Relaxed structures: MgCd2Hg3Se6

A uniaxial stress strained MgCd2Hg3Se6 along [1-100]. Positive strain is tensile. Indices refer to the conventional cell of the ordered crystal (P3m1). The atoms and the rest of the lattice relaxed, so that the only stress is the imposed one.

MgCd2Hg3Se6 (P3m1), relaxed in PBEsol (GPAW):
{"group": "P3m1", "cell": {"a": 4.314, "c": 21.011}, "sites": [["Cd", "1b", "1/3", "2/3", 0.1676], ["Cd", "1c", "2/3", "1/3", 0.3338], ["Hg", "1a", 0, 0, 0.5029], ["Hg", "1a", 0, 0, 0], ["Hg", "1c", "2/3", "1/3", 0.8299], ["Mg", "1b", "1/3", "2/3", 0.664], ["Se", "1a", 0, 0, 0.1266], ["Se", "1a", 0, 0, 0.6298], ["Se", "1b", "1/3", "2/3", 0.293], ["Se", "1b", "1/3", "2/3", 0.7869], ["Se", "1c", "2/3", "1/3", 0.4591], ["Se", "1c", "2/3", "1/3", 0.9563]]}

MgCd2Hg3Se6 (P3m1), +1% uniaxial strain along [1-100], relaxed in PBEsol (GPAW):
{"group": "Cm", "cell": {"a": 7.547, "b": 4.29, "c": 20.967, "beta": 90.44}, "sites": [["Cd", "2a", 0.1673, 0.5, 0.8325], ["Cd", "2a", 0.3338, 0, 0.6663], ["Hg", "2a", 0.001, 0, 0.4972], ["Hg", "2a", 0.0015, 0, 0.0002], ["Hg", "2a", 0.3339, 0, 0.1703], ["Mg", "2a", 0.1673, 0.5, 0.3361], ["Se", "2a", 0.1656, 0.5, 0.2129], ["Se", "2a", 0.1658, 0.5, 0.7069], ["Se", "2a", 0.3327, 0, 0.5407], ["Se", "2a", 0.3328, 0, 0.0436], ["Se", "2a", 0.4991, 0.5, 0.8732], ["Se", "2a", 0.4992, 0.5, 0.37]]}

MgCd2Hg3Se6 (P3m1), +2% uniaxial strain along [1-100], relaxed in PBEsol (GPAW):
{"group": "Cm", "cell": {"a": 7.622, "b": 4.269, "c": 20.916, "beta": 90.86}, "sites": [["Cd", "2a", 0.1678, 0.5, 0.8327], ["Cd", "2a", 0.3343, 0, 0.6665], ["Hg", "2a", 0.0019, 0, 0.4974], ["Hg", "2a", 0.0025, 0, 0.0004], ["Hg", "2a", 0.3347, 0, 0.1705], ["Mg", "2a", 0.1676, 0.5, 0.3363], ["Se", "2a", 0.165, 0.5, 0.7067], ["Se", "2a", 0.165, 0.5, 0.2127], ["Se", "2a", 0.3321, 0, 0.5406], ["Se", "2a", 0.3323, 0, 0.0434], ["Se", "2a", 0.4984, 0.5, 0.8731], ["Se", "2a", 0.4984, 0.5, 0.3697]]}

MgCd2Hg3Se6 (P3m1), +3% uniaxial strain along [1-100], relaxed in PBEsol (GPAW):
{"group": "Cm", "cell": {"a": 7.696, "b": 4.248, "c": 20.864, "beta": 91.25}, "sites": [["Cd", "2a", 0.1683, 0.5, 0.8329], ["Cd", "2a", 0.3348, 0, 0.6667], ["Hg", "2a", 0.0027, 0, 0.4976], ["Hg", "2a", 0.0033, 0, 0.0006], ["Hg", "2a", 0.3354, 0, 0.1708], ["Mg", "2a", 0.1681, 0.5, 0.3364], ["Se", "2a", 0.1642, 0.5, 0.7065], ["Se", "2a", 0.1644, 0.5, 0.2126], ["Se", "2a", 0.3315, 0, 0.5404], ["Se", "2a", 0.3318, 0, 0.0432], ["Se", "2a", 0.4977, 0.5, 0.3695], ["Se", "2a", 0.4977, 0.5, 0.8729]]}

MgCd2Hg3Se6 (P3m1), +3% uniaxial strain along [1-100], other dimensions held, relaxed in PBEsol (GPAW):
{"group": "Cm", "cell": {"a": 7.696, "b": 4.314, "c": 21.011, "beta": 90.0}, "sites": [["Cd", "2a", 0.1682, 0.5, 0.8329], ["Cd", "2a", 0.3349, 0, 0.6667], ["Hg", "2a", 0.0027, 0, 0.4979], ["Hg", "2a", 0.0033, 0, 0.0006], ["Hg", "2a", 0.335, 0, 0.1705], ["Mg", "2a", 0.1679, 0.5, 0.3362], ["Se", "2a", 0.1641, 0.5, 0.2123], ["Se", "2a", 0.1645, 0.5, 0.7066], ["Se", "2a", 0.3317, 0, 0.5405], ["Se", "2a", 0.3318, 0, 0.0431], ["Se", "2a", 0.4978, 0.5, 0.8729], ["Se", "2a", 0.4981, 0.5, 0.3699]]}
